Relaxed structures: Cs2PtCl3I3

Films of Cs2PtCl3I3 with (11-20) faces were cut to different thicknesses. Each has the bulk's composition, and bare surfaces. Indices refer to the conventional cell of the ordered crystal (R3m). On the cubic axes of the simpler crystal in which Cl and I aren't told apart, (11-20) is of the type {110}. The in-plane lattice was held at the bulk's, and all atoms relaxed.

The (11-20) surface of Cs2PtCl3I3 (R3m), 4.0 Å film, relaxed in PBE (Quantum ESPRESSO):
9
Lattice="7.9486 -0.0034 0 -0.1644 11.2995 0 0 0 16.7747" pbc="T T F"
I 5.625 5.518 6.462
Cl 2.07 5.701 6.7
Cl 3.689 3.235 8.387
Cs 0.252 3.309 8.387
Pt 3.786 5.628 8.387
Cs 0.037 7.922 8.387
I 3.925 8.304 8.387
Cl 2.07 5.701 10.075
I 5.625 5.518 10.312

The (11-20) surface of Cs2PtCl3I3 (R3m), 8.0 Å film, relaxed in PBE (Quantum ESPRESSO):
18
Lattice="7.9486 -0.0034 0 -0.1644 11.2995 0 0 0 20.7946" pbc="T T F"
I 5.567 5.371 6.607
Cl 2.016 5.608 6.989
I 3.969 8.285 8.314
Cs 0.034 8.132 8.544
Cs 0.139 3.079 8.591
Pt 3.796 5.632 8.579
Cl 3.66 3.248 8.775
Cl 6.231 0.212 10.437
I 5.725 5.617 10.427
Cl 2.175 5.863 10.357
I 1.669 11.268 10.367
Cl 7.552 8.896 12.019
Cs 4.031 8.727 12.204
Pt 7.688 11.281 12.216
Cs 4.09 2.481 12.251
I 0.077 2.637 12.48
Cl 5.908 11.256 13.806
I 1.51 11.023 14.187

The (11-20) surface of Cs2PtCl3I3 (R3m), 12.1 Å film, relaxed in PBE (Quantum ESPRESSO):
27
Lattice="7.9486 -0.0034 0 -0.1644 11.2995 0 0 0 24.8144" pbc="T T F"
I 5.571 5.449 6.535
Cl 2.005 5.649 6.926
I 3.941 8.296 8.351
Cs 0.183 3.111 8.488
Pt 3.795 5.633 8.507
Cs 0.03 8.158 8.645
Cl 3.691 3.241 8.657
I 5.735 5.601 10.335
Cl 2.167 5.78 10.292
I 1.64 11.252 10.499
Cl 6.027 11.204 10.712
I 7.839 2.594 12.407
Cs 3.872 2.811 12.407
Cs 3.956 8.533 12.407
Cl 7.747 8.83 12.407
Pt 7.716 11.23 12.407
Cl 6.027 11.204 14.102
I 1.64 11.252 14.315
I 5.735 5.601 14.479
Cl 2.167 5.78 14.523
Cl 3.691 3.241 16.157
Cs 0.03 8.158 16.169
Cs 0.183 3.111 16.327
Pt 3.795 5.633 16.307
I 3.941 8.296 16.464
Cl 2.005 5.649 17.888
I 5.571 5.449 18.28

The (11-20) surface of Cs2PtCl3I3 (R3m), 16.1 Å film, relaxed in PBE (Quantum ESPRESSO):
36
Lattice="7.9486 -0.0034 0 -0.1644 11.2995 0 0 0 28.8343" pbc="T T F"
I 5.549 5.405 6.555
Cl 1.993 5.632 6.971
I 3.955 8.289 8.338
Cs 0.152 3.086 8.508
Pt 3.792 5.63 8.541
Cs 0.036 8.159 8.63
Cl 3.668 3.242 8.725
Cl 2.181 5.818 10.336
I 5.747 5.605 10.355
I 1.655 11.276 10.439
Cl 6.032 11.282 10.626
Cl 7.717 8.852 12.293
Pt 7.717 11.251 12.33
I 7.878 2.616 12.409
Cs 3.91 2.779 12.42
Cs 3.988 8.555 12.351
Cl 6.014 11.213 14.012
I 1.637 11.221 14.235
I 5.693 5.57 14.599
Cl 2.122 5.565 14.822
I 3.821 8.267 16.426
Cs 7.802 8.427 16.414
Cs 0.096 2.907 16.483
Cl 3.825 3.204 16.541
Pt 3.825 5.603 16.505
Cl 2.14 5.634 18.208
I 5.712 5.624 18.396
Cl 6.238 0.166 18.498
I 1.691 11.257 18.48
Cl 7.56 8.891 20.109
Cs 4.092 2.508 20.204
Cs 4.044 8.734 20.327
Pt 7.684 11.278 20.293
I 0.062 2.641 20.496
Cl 5.885 11.28 21.863
I 1.493 11.057 22.279
